Cubic Pd2ScHg from first principles

Pd2ScHg was built from Pd2AuIn (Fm-3m) by replacing In by Hg, then replacing Au by Sc.

Method
The geometry is from LDA (VASP, 450 eV cutoff) under symmetry constraints. Values from the machine-learned potential SevenNet-l3i5 and r2SCAN (VASP) follow a separate relaxation.

Computing times, on virtual CPUs of a shared server
Method | k-points | One run
LDA (VASP) | 10×10×10 | 25 s on 1 CPU
r2SCAN (VASP) | 10×10×10 | 2.4 min on 1 CPU
SevenNet-l3i5 | n/a | under 1 s on 1 CPU
One run is the wall time to compute the 4-atom cell from scratch, at fixed geometry with those k-points, plus any analysis of its bands, orbitals and charges, which differs between methods.

A machine-learned potential finds that this structure, once disturbed, distorts and gains at least 26 meV per atom. The Fermi velocity is from interpolated bands, which at times puts it 10 to 20% too low. The density of states is a broadened average over interpolated bands, and can be 20% or more from the value at the Fermi level itself.

Structure
The crystal is cubic (Fm-3m). Its primitive cell in POSCAR format:
Pd2ScHg
1.0
0 3.2103 3.2103
3.2103 0 3.2103
3.2103 3.2103 0
Pd Hg Sc
2 1 1
Direct
0.25 0.25 0.25
0.75 0.75 0.75
0 0 0
0.5 0.5 0.5

Stability
At 0 K, LDA finds it unstable against strain.

Properties
Property | LDA | SevenNet-l3i5 | r2SCAN
Formation energy (eV/atom) | −0.713 | −0.643 | n/a
Volume per atom (Å³) | 16.54 | 17.88 | 17.48
Density of states at E_F (states/eV per atom) | 0.60 | n/a | 0.56
Highest phonon at Γ (cm⁻¹) | 201 | 156 | n/a
Mean Fermi velocity (10⁵ m/s) | 5.9 | n/a | 6.4

It has no band gap in LDA, and the states at the Fermi level are mainly Pd d and Sc d.